Relaxed structures: CuAlO2

In CuAlO2, one Cu atom in 8 was replaced by Mn, Co or Pb. All runs used one cell of 32 atoms, in which the atoms and the lattice relaxed.

CuAlO2 (P63/mmc), relaxed in SCAN0 (VASP):
{"group": "P6_3/mmc", "cell": {"a": 2.828, "c": 11.234}, "sites": [["Al", "2a", 0, 0, 0], ["Cu", "2d", "1/3", "2/3", 0.75], ["O", "4f", "1/3", "2/3", 0.5851]]}

Mn substituting for Cu in CuAlO2 (P63/mmc), 1 in 8, spin-polarized, relaxed in r2SCAN (our DFT code):
{"group": "P-6m2", "cell": {"a": 5.69, "c": 11.364}, "sites": [["Al", "2h", "1/3", "2/3", 0.2504], ["Al", "6n", 0.3343, 0.1671, 0.2519], ["Cu", "1f", "2/3", "1/3", 0.5], ["Cu", "3j", 0.5006, 0.0012, 0], ["Cu", "3k", 0.1668, 0.3337, 0.5], ["Mn", "1a", 0, 0, 0], ["O", "2g", 0, 0, 0.1677], ["O", "2i", "2/3", "1/3", 0.3364], ["O", "6n", 0.1669, 0.3337, 0.3361], ["O", "6n", 0.5002, 0.0005, 0.1662]]}

Mn substituting for Cu in CuAlO2 (P63/mmc), 1 in 8, spin-polarized, relaxed in PBEsol (our DFT code):
{"group": "P-6m2", "cell": {"a": 5.697, "c": 11.33}, "sites": [["Al", "2h", "1/3", "2/3", 0.2502], ["Al", "6n", 0.3343, 0.1671, 0.2517], ["Cu", "1f", "2/3", "1/3", 0.5], ["Cu", "3j", 0.5005, 0.0009, 0], ["Cu", "3k", 0.1672, 0.3344, 0.5], ["Mn", "1a", 0, 0, 0], ["O", "2g", 0, 0, 0.1666], ["O", "2i", "2/3", "1/3", 0.3367], ["O", "6n", 0.1668, 0.3336, 0.3364], ["O", "6n", 0.5002, 0.0004, 0.1656]]}

Mn substituting for Cu in CuAlO2 (P63/mmc), 1 in 8, spin-polarized, relaxed in r2SCAN+rVV10 (our DFT code):
{"group": "P-6m2", "cell": {"a": 5.673, "c": 11.348}, "sites": [["Al", "2h", "1/3", "2/3", 0.2504], ["Al", "6n", 0.3343, 0.1671, 0.2519], ["Cu", "1f", "2/3", "1/3", 0.5], ["Cu", "3j", 0.5006, 0.0012, 0], ["Cu", "3k", 0.1669, 0.3338, 0.5], ["Mn", "1a", 0, 0, 0], ["O", "2g", 0, 0, 0.1676], ["O", "2i", "2/3", "1/3", 0.3365], ["O", "6n", 0.1669, 0.3337, 0.3363], ["O", "6n", 0.5002, 0.0005, 0.1661]]}

Mn substituting for Cu in CuAlO2 (P63/mmc), 1 in 8, spin-polarized, relaxed in HSE06 (our DFT code):
{"group": "P-6m2", "cell": {"a": 5.714, "c": 11.354}, "sites": [["Al", "2h", "1/3", "2/3", 0.2504], ["Al", "6n", 0.3345, 0.1672, 0.252], ["Cu", "1f", "2/3", "1/3", 0.5], ["Cu", "3j", 0.5006, 0.0011, 0], ["Cu", "3k", 0.167, 0.334, 0.5], ["Mn", "1a", 0, 0, 0], ["O", "2g", 0, 0, 0.1678], ["O", "2i", "2/3", "1/3", 0.3363], ["O", "6n", 0.1668, 0.3335, 0.336], ["O", "6n", 0.5002, 0.0005, 0.1666]]}

Mn substituting for Cu in CuAlO2 (P63/mmc), 1 in 8, spin-polarized, relaxed in SCAN0 (VASP):
{"group": "P-6m2", "cell": {"a": 5.661, "c": 11.305}, "sites": [["Al", "2h", "1/3", "2/3", 0.2505], ["Al", "6n", 0.3343, 0.1672, 0.2521], ["Cu", "1f", "2/3", "1/3", 0.5], ["Cu", "3j", 0.5003, 0.0007, 0], ["Cu", "3k", 0.167, 0.3341, 0.5], ["Mn", "1a", 0, 0, 0], ["O", "2g", 0, 0, 0.1686], ["O", "2i", "2/3", "1/3", 0.3363], ["O", "6n", 0.1669, 0.3338, 0.3361], ["O", "6n", 0.5002, 0.0005, 0.1666]]}

Co substituting for Cu in CuAlO2 (P63/mmc), 1 in 8, spin-polarized, relaxed in r2SCAN (our DFT code):
{"group": "P-6m2", "cell": {"a": 5.69, "c": 11.316}, "sites": [["Al", "2h", "1/3", "2/3", 0.2498], ["Al", "6n", 0.3347, 0.1674, 0.2507], ["Co", "1a", 0, 0, 0], ["Cu", "1f", "2/3", "1/3", 0.5], ["Cu", "3j", 0.5003, 0.0006, 0], ["Cu", "3k", 0.1662, 0.3324, 0.5], ["O", "2g", 0, 0, 0.1638], ["O", "2i", "2/3", "1/3", 0.3361], ["O", "6n", 0.1662, 0.3324, 0.3354], ["O", "6n", 0.5002, 0.0004, 0.1658]]}

Co substituting for Cu in CuAlO2 (P63/mmc), 1 in 8, spin-polarized, relaxed in PBEsol (our DFT code):
{"group": "P-6m2", "cell": {"a": 5.691, "c": 11.285}, "sites": [["Al", "2h", "1/3", "2/3", 0.25], ["Al", "6n", 0.334, 0.167, 0.2503], ["Co", "1a", 0, 0, 0], ["Cu", "1f", "2/3", "1/3", 0.5], ["Cu", "3j", 0.5001, 0.0001, 0], ["Cu", "3k", 0.1665, 0.333, 0.5], ["O", "2g", 0, 0, 0.1636], ["O", "2i", "2/3", "1/3", 0.3362], ["O", "6n", 0.1664, 0.3327, 0.3358], ["O", "6n", 0.5001, 0.0002, 0.1649]]}

Co substituting for Cu in CuAlO2 (P63/mmc), 1 in 8, spin-polarized, relaxed in r2SCAN+rVV10 (our DFT code):
{"group": "P-6m2", "cell": {"a": 5.673, "c": 11.3}, "sites": [["Al", "2h", "1/3", "2/3", 0.2498], ["Al", "6n", 0.3347, 0.1674, 0.2507], ["Co", "1a", 0, 0, 0], ["Cu", "1f", "2/3", "1/3", 0.5], ["Cu", "3j", 0.5003, 0.0006, 0], ["Cu", "3k", 0.1662, 0.3323, 0.5], ["O", "2g", 0, 0, 0.1637], ["O", "2i", "2/3", "1/3", 0.3362], ["O", "6n", 0.1662, 0.3324, 0.3355], ["O", "6n", 0.5002, 0.0004, 0.1656]]}

Co substituting for Cu in CuAlO2 (P63/mmc), 1 in 8, spin-polarized, relaxed in HSE06 (VASP):
{"group": "P-6m2", "cell": {"a": 5.71, "c": 11.322}, "sites": [["Al", "2h", "1/3", "2/3", 0.2498], ["Al", "6n", 0.3345, 0.1673, 0.2506], ["Co", "1a", 0, 0, 0], ["Cu", "1f", "2/3", "1/3", 0.5], ["Cu", "3j", 0.5003, 0.0005, 0], ["Cu", "3k", 0.1662, 0.3324, 0.5], ["O", "2g", 0, 0, 0.1642], ["O", "2i", "2/3", "1/3", 0.3357], ["O", "6n", 0.1662, 0.3324, 0.3351], ["O", "6n", 0.5002, 0.0003, 0.166]]}

Pb substituting for Cu in CuAlO2 (P63/mmc), 1 in 8, relaxed in r2SCAN (our DFT code):
{"group": "P-6m2", "cell": {"a": 5.7, "c": 11.623}, "sites": [["Al", "2h", "1/3", "2/3", 0.252], ["Al", "6n", 0.334, 0.167, 0.259], ["Cu", "1f", "2/3", "1/3", 0.5], ["Cu", "3j", 0.5015, 0.003, 0], ["Cu", "3k", 0.1727, 0.3454, 0.5], ["O", "2g", 0, 0, 0.1907], ["O", "2i", "2/3", "1/3", 0.3385], ["O", "6n", 0.1712, 0.3425, 0.3403], ["O", "6n", 0.5006, 0.0013, 0.1681], ["Pb", "1a", 0, 0, 0]]}

Pb substituting for Cu in CuAlO2 (P63/mmc), 1 in 8, relaxed in PBEsol (our DFT code):
{"group": "P-6m2", "cell": {"a": 5.708, "c": 11.595}, "sites": [["Al", "2h", "1/3", "2/3", 0.2515], ["Al", "6n", 0.3342, 0.1671, 0.2591], ["Cu", "1f", "2/3", "1/3", 0.5], ["Cu", "3j", 0.5017, 0.0035, 0], ["Cu", "3k", 0.1731, 0.3462, 0.5], ["O", "2g", 0, 0, 0.1908], ["O", "2i", "2/3", "1/3", 0.3392], ["O", "6n", 0.1714, 0.3427, 0.3407], ["O", "6n", 0.5008, 0.0016, 0.1675], ["Pb", "1a", 0, 0, 0]]}

Pb substituting for Cu in CuAlO2 (P63/mmc), 1 in 8, relaxed in r2SCAN+rVV10 (our DFT code):
{"group": "P-6m2", "cell": {"a": 5.682, "c": 11.604}, "sites": [["Al", "2h", "1/3", "2/3", 0.2518], ["Al", "6n", 0.334, 0.167, 0.259], ["Cu", "1f", "2/3", "1/3", 0.5], ["Cu", "3j", 0.5015, 0.003, 0], ["Cu", "3k", 0.1725, 0.3449, 0.5], ["O", "2g", 0, 0, 0.1905], ["O", "2i", "2/3", "1/3", 0.3387], ["O", "6n", 0.1712, 0.3424, 0.3404], ["O", "6n", 0.5007, 0.0014, 0.1679], ["Pb", "1a", 0, 0, 0]]}

Pb substituting for Cu in CuAlO2 (P63/mmc), 1 in 8, relaxed in HSE06 (our DFT code):
{"group": "P-6m2", "cell": {"a": 5.718, "c": 11.607}, "sites": [["Al", "2h", "1/3", "2/3", 0.2521], ["Al", "6n", 0.3341, 0.1671, 0.2588], ["Cu", "1f", "2/3", "1/3", 0.5], ["Cu", "3j", 0.5013, 0.0026, 0], ["Cu", "3k", 0.1714, 0.3429, 0.5], ["O", "2g", 0, 0, 0.1908], ["O", "2i", "2/3", "1/3", 0.3384], ["O", "6n", 0.1712, 0.3423, 0.3402], ["O", "6n", 0.5006, 0.0011, 0.168], ["Pb", "1a", 0, 0, 0]]}
